Relaxed structures: HfSi3CGe3

Biaxial strain was applied to HfSi3CGe3 in the (100) plane. Positive strain is tensile. Indices refer to the conventional cell of the ordered crystal (Pmm2). The atoms and the rest of the lattice relaxed, so that the only stress is the imposed one.

HfSi3CGe3 (Pmm2), -1% biaxial strain in the (100) plane, relaxed in PBEsol (VASP):
{"group": "Pmm2", "cell": {"a": 3.897, "b": 7.102, "c": 5.505}, "sites": [["C", "1d", 0.5, 0.5, 0.2856], ["Ge", "1c", 0.5, 0, 0.2278], ["Ge", "2g", 0, 0.2771, 0.7264], ["Hf", "1b", 0, 0.5, 0.1116], ["Si", "1a", 0, 0, 0.9788], ["Si", "2h", 0.5, 0.2789, 0.4718]]}

HfSi3CGe3 (Pmm2), -2% biaxial strain in the (100) plane, relaxed in PBEsol (VASP):
{"group": "Pmm2", "cell": {"a": 3.928, "b": 7.031, "c": 5.45}, "sites": [["C", "1d", 0.5, 0.5, 0.2835], ["Ge", "1c", 0.5, 0, 0.2265], ["Ge", "2g", 0, 0.2778, 0.7248], ["Hf", "1b", 0, 0.5, 0.115], ["Si", "1a", 0, 0, 0.9806], ["Si", "2h", 0.5, 0.2788, 0.4725]]}

HfSi3CGe3 (Pmm2), -3% biaxial strain in the (100) plane, relaxed in PBEsol (VASP):
{"group": "Pmm2", "cell": {"a": 3.965, "b": 6.959, "c": 5.394}, "sites": [["C", "1d", 0.5, 0.5, 0.281], ["Ge", "1c", 0.5, 0, 0.2248], ["Ge", "2g", 0, 0.279, 0.723], ["Hf", "1b", 0, 0.5, 0.1193], ["Si", "1a", 0, 0, 0.9825], ["Si", "2h", 0.5, 0.2787, 0.4731]]}

HfSi3CGe3 (Pmm2), -3% biaxial strain in the (100) plane, other dimensions held, relaxed in PBEsol (VASP):
{"group": "Pmm2", "cell": {"a": 3.868, "b": 6.959, "c": 5.394}, "sites": [["C", "1d", 0.5, 0.5, 0.2848], ["Ge", "1c", 0.5, 0, 0.2264], ["Ge", "2g", 0, 0.2774, 0.7246], ["Hf", "1b", 0, 0.5, 0.114], ["Si", "1a", 0, 0, 0.98], ["Si", "2h", 0.5, 0.2777, 0.4729]]}
